WCrSb2Cl2 (P-6m2)

This crystal was modelled from WMoAs2Cl2 (P-6m2; itself made from WSe2 by substitution) by replacing As by Sb, then replacing Mo by Cr.

How was it computed?
The geometry is from rev-vdW-DF2 (VASP, 500 eV cutoff) under symmetry constraints.

Computing times, on virtual CPUs of a shared server
Method | k-points | One run
rev-vdW-DF2 (VASP) | 13×13×3 | 5.9 min on 8 CPUs
SCAN (VASP) | 13×13×3 | 11 min on 8 CPUs
One run is the wall time to compute the 6-atom cell from scratch, at fixed geometry with those k-points, plus any analysis of its bands, orbitals and charges, which differs between methods.

A machine-learned potential finds that this structure, once disturbed, distorts and gains at least 123 meV per atom. The density of states is a broadened average over interpolated bands, and can be 20% or more from the value at the Fermi level itself. The spins were started parallel, and another order may lie lower.

Where are the atoms?
The crystal is hexagonal (P-6m2). Its primitive cell in fractional coordinates:
a, b, c = 3.317, 3.317, 14.041 Å; α, β, γ = 90°, 90°, 120°
Cl 0.3333 0.6667 0.613
Cl 0.3333 0.6667 0.387
Sb 0.6667 0.3333 0.1481
Sb 0.6667 0.3333 0.8519
Cr 0.6667 0.3333 0.5
W 0.3333 0.6667 0

What does the calculation predict?
Formation energy (eV/atom): rev-vdW-DF2 gives −0.162
Spin moment per atom (μB): rev-vdW-DF2 gives 0.67
Volume per atom (Å³): rev-vdW-DF2 gives 22.29
Density of states at E_F (states/eV per atom): rev-vdW-DF2 gives 0.88

It has no band gap in rev-vdW-DF2, and the states at the Fermi level are mainly Cr d and W d.